Relaxed structures: Co6Hf2ZrSi6

In Co6Hf2ZrSi6, one Co atom in 12 (site 2 of 2) was replaced by Fe or Pt. All runs used one cell of 30 atoms, in which the atoms and the lattice relaxed.

Co6Hf2ZrSi6 (C2/m), relaxed in r2SCAN (our DFT code):
{"group": "C2/m", "cell": {"a": 14.192, "b": 5.24, "c": 5.454, "beta": 103.68}, "sites": [["Co", "4g", 0, 0.2506, 0], ["Co", "8j", 0.1671, 0.2503, 0.3326], ["Hf", "4i", 0.1667, 0.5, 0.8332], ["Si", "4i", 0.0409, 0.5, 0.3375], ["Si", "4i", 0.1259, 0, 0.9965], ["Si", "4i", 0.2071, 0, 0.6706], ["Zr", "2c", 0, 0, 0.5]]}

Co6Hf2ZrSi6 (C2/m), relaxed in PBEsol (our DFT code):
{"group": "C2/m", "cell": {"a": 14.155, "b": 5.223, "c": 5.443, "beta": 103.76}, "sites": [["Co", "4g", 0, 0.2506, 0], ["Co", "8j", 0.1671, 0.2503, 0.3325], ["Hf", "4i", 0.1666, 0.5, 0.8331], ["Si", "4i", 0.0408, 0.5, 0.338], ["Si", "4i", 0.126, 0, 0.9958], ["Si", "4i", 0.2069, 0, 0.6708], ["Zr", "2c", 0, 0, 0.5]]}

Co6Hf2ZrSi6 (C2/m), relaxed in SG4 (VASP):
{"group": "C2/m", "cell": {"a": 14.152, "b": 5.223, "c": 5.441, "beta": 103.74}, "sites": [["Co", "4g", 0, 0.2506, 0], ["Co", "8j", 0.1671, 0.2503, 0.3324], ["Hf", "4i", 0.1667, 0.5, 0.8332], ["Si", "4i", 0.0407, 0.5, 0.3383], ["Si", "4i", 0.1261, 0, 0.9954], ["Si", "4i", 0.2068, 0, 0.6711], ["Zr", "2c", 0, 0, 0.5]]}

Co6Hf2ZrSi6 (started in C2/m), relaxed in HSE06 (our DFT code):
{"group": "P-1", "cell": {"a": 5.233, "b": 5.424, "c": 7.537, "alpha": 77.45, "beta": 69.7, "gamma": 90.0}, "sites": [["Co", "2i", 0.0831, 0.6676, 0.3342], ["Co", "2i", 0.2506, 0.0001, 0.0001], ["Co", "2i", 0.4173, 0.3321, 0.6657], ["Hf", "2i", 0.3333, 0.1668, 0.3334], ["Si", "2i", 0.1252, 0.9979, 0.7496], ["Si", "2i", 0.2075, 0.6681, 0.5851], ["Si", "2i", 0.4586, 0.6644, 0.0829], ["Zr", "1c", 0, 0.5, 0]]}

Fe substituting for Co (site 2 of 2) in Co6Hf2ZrSi6 (C2/m), 1 in 12, relaxed in r2SCAN (our DFT code):
30
Lattice="-7.0939 -2.6282 -0.0232 1.2691 5.2565 -5.2902 1.2693 -5.2567 -5.2905" pbc="T T T"
Co -2.618 -1.314 -8.848
Si -0.826 -0.002 -8.832
Zr 1.892 -0.006 -7.93
Co -0.683 -3.957 -7.059
Si -2.457 -2.627 -7.058
Si 1.101 -2.627 -7.067
Fe -0.681 -1.315 -7.057
Co -0.678 1.332 -7.056
Si 1.116 2.631 -7.074
Hf -3.249 -5.257 -6.185
Hf -3.232 -0.006 -6.196
Si -0.524 -5.259 -5.28
Co -5.811 -3.944 -5.305
Co 1.264 -3.943 -5.291
Si -4.032 -2.63 -5.324
Co -5.819 -1.308 -5.312
Si -0.511 -0.001 -5.291
Si -4.041 2.627 -5.328
Co 1.265 3.938 -5.284
Hf -1.3 -2.624 -4.431
Hf -1.314 2.635 -4.402
Si -2.087 -0.001 -3.556
Co -3.878 1.309 -3.551
Si -5.67 -5.256 -3.529
Co -3.873 -3.941 -3.544
Co -3.874 -1.311 -3.549
Si -5.67 -0.003 -3.524
Zr 0.633 0 -2.645
Si -3.735 -2.624 -1.759
Co -1.948 -1.315 -1.768

Fe substituting for Co (site 2 of 2) in Co6Hf2ZrSi6 (C2/m), 1 in 12, relaxed in PBEsol (our DFT code):
30
Lattice="-7.0761 -2.6184 -0.0147 1.2719 5.2376 -5.28 1.2726 -5.2377 -5.28" pbc="T T T"
Co -2.6 -1.309 -8.825
Si -0.809 -0.001 -8.815
Zr 1.898 -0.005 -7.916
Si 1.111 -2.617 -7.057
Si 1.125 2.622 -7.063
Co -0.672 -3.941 -7.042
Si -2.448 -2.618 -7.037
Fe -0.672 -1.31 -7.039
Co -0.669 1.325 -7.038
Hf -3.234 -5.238 -6.168
Hf -3.219 -0.005 -6.179
Si -0.518 -5.239 -5.264
Co -5.792 -3.93 -5.287
Co 1.268 -3.928 -5.281
Si -4.014 -2.62 -5.311
Co -5.799 -1.303 -5.293
Si -0.506 0 -5.272
Si -4.022 2.618 -5.315
Co 1.268 3.923 -5.274
Hf -1.292 -2.614 -4.416
Hf -1.304 2.625 -4.392
Si -5.654 -5.237 -3.511
Co -3.86 -3.927 -3.532
Co -3.86 -1.306 -3.537
Si -5.654 -0.003 -3.507
Si -2.074 -0.001 -3.547
Co -3.864 1.305 -3.539
Zr 0.635 -0.001 -2.639
Co -1.941 -1.31 -1.761
Si -3.727 -2.614 -1.748

Fe substituting for Co (site 2 of 2) in Co6Hf2ZrSi6 (C2/m), 1 in 12, relaxed in SG4 (VASP):
30
Lattice="-7.0743 -2.6182 -0.0162 1.2705 5.2373 -5.2782 1.2712 -5.2374 -5.2782" pbc="T T T"
Co -2.6 -1.309 -8.823
Si -0.809 -0.001 -8.814
Zr 1.896 -0.005 -7.913
Si 1.111 -2.618 -7.056
Si 1.124 2.622 -7.063
Co -0.674 -3.94 -7.039
Si -2.451 -2.619 -7.034
Fe -0.673 -1.31 -7.037
Co -0.67 1.325 -7.036
Hf -3.234 -5.238 -6.167
Hf -3.219 -0.005 -6.177
Si -0.52 -5.239 -5.261
Co -5.791 -3.93 -5.287
Co 1.266 -3.928 -5.279
Si -4.013 -2.62 -5.312
Co -5.798 -1.303 -5.293
Si -0.509 0 -5.268
Si -4.02 2.618 -5.316
Co 1.267 3.923 -5.272
Hf -1.293 -2.614 -4.416
Hf -1.305 2.625 -4.392
Si -5.655 -5.237 -3.51
Co -3.859 -3.927 -3.532
Co -3.86 -1.306 -3.538
Si -5.655 -0.003 -3.505
Si -2.073 -0.001 -3.548
Co -3.863 1.305 -3.54
Zr 0.634 -0.001 -2.638
Co -1.941 -1.31 -1.76
Si -3.728 -2.614 -1.747

Fe substituting for Co (site 2 of 2) in Co6Hf2ZrSi6 (C2/m), 1 in 12, relaxed in HSE06 (our DFT code):
30
Lattice="-7.0675 -2.6271 -0.047 1.2477 5.251 -5.2613 1.2458 -5.252 -5.2627" pbc="T T T"
Co -2.638 -1.314 -8.822
Si -0.859 -0.006 -8.777
Zr 1.856 -0.01 -7.886
Co -0.706 -3.957 -7.027
Si -2.461 -2.622 -7.049
Si 1.061 -2.624 -7.019
Fe -0.702 -1.316 -7.025
Co -0.698 1.332 -7.025
Si 1.08 2.629 -7.026
Hf -3.259 -5.252 -6.17
Hf -3.236 -0.011 -6.178
Si -0.53 -5.254 -5.268
Co -5.807 -3.942 -5.298
Co 1.237 -3.94 -5.26
Si -4.048 -2.629 -5.306
Co -5.815 -1.308 -5.306
Si -0.515 -0.003 -5.281
Si -4.057 2.623 -5.31
Co 1.242 3.934 -5.254
Hf -1.311 -2.619 -4.421
Hf -1.324 2.632 -4.379
Co -3.874 1.307 -3.55
Si -5.65 -5.252 -3.542
Co -3.868 -3.938 -3.544
Co -3.869 -1.311 -3.549
Si -5.65 -0.006 -3.536
Si -2.097 0 -3.533
Zr 0.622 0.002 -2.632
Si -3.718 -2.623 -1.778
Co -1.947 -1.314 -1.765

Pt substituting for Co (site 2 of 2) in Co6Hf2ZrSi6 (C2/m), 1 in 12, relaxed in r2SCAN (our DFT code):
30
Lattice="-7.1393 -2.6313 0.0174 1.3085 5.2604 -5.3363 1.3074 -5.2619 -5.338" pbc="T T T"
Si -0.797 0.07 -8.995
Co -2.586 -1.316 -8.895
Zr -5.169 -2.622 -8.009
Co -0.639 -3.959 -7.109
Si -2.527 -2.71 -7.098
Si 1.254 -2.702 -7.124
Pt -0.645 -1.317 -7.105
Co -0.646 1.332 -7.106
Si 1.165 2.632 -7.137
Hf -3.225 -5.281 -6.226
Hf -3.267 0.013 -6.199
Co -5.829 -6.587 -5.299
Si -0.488 -5.263 -5.322
Co -5.824 -3.952 -5.308
Si -4.034 -2.633 -5.339
Co -5.812 -1.3 -5.326
Co -5.828 1.311 -5.321
Si -4.023 2.63 -5.345
Si -0.471 0.073 -5.227
Hf -1.277 2.636 -4.474
Hf -1.301 -2.626 -4.408
Co -3.874 -1.316 -3.556
Si -2.083 -0.002 -3.565
Co -3.877 1.302 -3.572
Si -5.697 -5.263 -3.512
Co -3.905 -3.937 -3.544
Si -5.679 -0.003 -3.53
Zr -6.476 -2.647 -2.636
Co -1.952 -1.32 -1.769
Si -3.756 -2.627 -1.748

Pt substituting for Co (site 2 of 2) in Co6Hf2ZrSi6 (C2/m), 1 in 12, relaxed in PBEsol (our DFT code):
30
Lattice="-7.1194 -2.6234 0.0192 1.3061 5.2449 -5.3224 1.3051 -5.2461 -5.3237" pbc="T T T"
Si -0.792 0.074 -8.972
Co -2.575 -1.312 -8.87
Zr 1.963 0.006 -8.004
Co -0.636 -3.944 -7.088
Si -2.523 -2.703 -7.08
Si 1.255 -2.697 -7.106
Pt -0.641 -1.312 -7.085
Co -0.642 1.326 -7.086
Si 1.164 2.624 -7.122
Hf -3.216 -5.265 -6.209
Hf -3.252 0.009 -6.182
Co -5.812 -6.568 -5.281
Si -0.486 -5.247 -5.306
Co -5.81 -3.941 -5.293
Si -4.02 -2.626 -5.325
Co -5.792 -1.295 -5.312
Co -5.809 1.307 -5.306
Si -4.009 2.622 -5.333
Si -0.468 0.076 -5.209
Hf -1.273 2.631 -4.455
Hf -1.296 -2.615 -4.4
Si -2.074 -0.003 -3.554
Co -3.864 1.297 -3.564
Si -5.682 -5.248 -3.499
Co -3.896 -3.924 -3.532
Co -3.863 -1.313 -3.544
Si -5.664 -0.002 -3.518
Zr -6.457 -2.638 -2.628
Co -1.946 -1.317 -1.763
Si -3.746 -2.62 -1.74

Pt substituting for Co (site 2 of 2) in Co6Hf2ZrSi6 (C2/m), 1 in 12, relaxed in SG4 (VASP):
30
Lattice="-7.1171 -2.6229 0.0189 1.3056 5.2436 -5.3205 1.3043 -5.2446 -5.3219" pbc="T T T"
Si -0.79 0.073 -8.971
Co -2.573 -1.311 -8.867
Zr 1.961 0.005 -8.001
Co -0.637 -3.941 -7.085
Si -2.524 -2.701 -7.076
Si 1.255 -2.695 -7.105
Pt -0.642 -1.312 -7.082
Co -0.642 1.325 -7.083
Si 1.165 2.623 -7.121
Hf -3.214 -5.263 -6.208
Hf -3.249 0.008 -6.18
Co -5.81 -6.566 -5.279
Si -0.487 -5.246 -5.302
Co -5.809 -3.94 -5.292
Si -4.017 -2.626 -5.326
Co -5.79 -1.295 -5.31
Co -5.807 1.307 -5.305
Si -4.006 2.622 -5.333
Si -0.47 0.076 -5.205
Hf -1.274 2.632 -4.451
Hf -1.295 -2.614 -4.402
Si -2.072 -0.003 -3.554
Co -3.863 1.297 -3.564
Si -5.682 -5.246 -3.496
Co -3.894 -3.924 -3.532
Co -3.862 -1.313 -3.543
Si -5.664 -0.003 -3.515
Zr -6.457 -2.638 -2.626
Co -1.946 -1.317 -1.762
Si -3.747 -2.62 -1.738

Pt substituting for Co (site 2 of 2) in Co6Hf2ZrSi6 (C2/m), 1 in 12, relaxed in HSE06 (our DFT code):
30
Lattice="-7.113 -2.6263 0.0042 1.2932 5.2522 -5.3144 1.293 -5.2524 -5.3146" pbc="T T T"
Si -0.816 0.075 -8.955
Co -2.592 -1.312 -8.868
Zr -5.167 -2.616 -7.987
Co -0.649 -3.95 -7.08
Si -2.528 -2.706 -7.088
Si 1.233 -2.699 -7.087
Pt -0.657 -1.313 -7.076
Co -0.659 1.33 -7.077
Si 1.138 2.628 -7.098
Hf -3.222 -5.272 -6.21
Hf -3.265 0.014 -6.184
Co -5.816 -6.573 -5.288
Si -0.483 -5.253 -5.309
Co -5.813 -3.944 -5.298
Si -4.04 -2.628 -5.321
Co -5.802 -1.298 -5.317
Co -5.818 1.309 -5.31
Si -4.031 2.626 -5.327
Si -0.47 0.075 -5.208
Hf -1.285 2.634 -4.454
Hf -1.302 -2.621 -4.396
Co -3.865 -1.314 -3.554
Co -3.869 1.302 -3.568
Si -5.674 -5.252 -3.518
Co -3.896 -3.93 -3.542
Si -5.654 -0.004 -3.537
Si -2.091 -0.001 -3.541
Zr -6.459 -2.643 -2.633
Si -3.74 -2.622 -1.763
Co -1.949 -1.319 -1.764
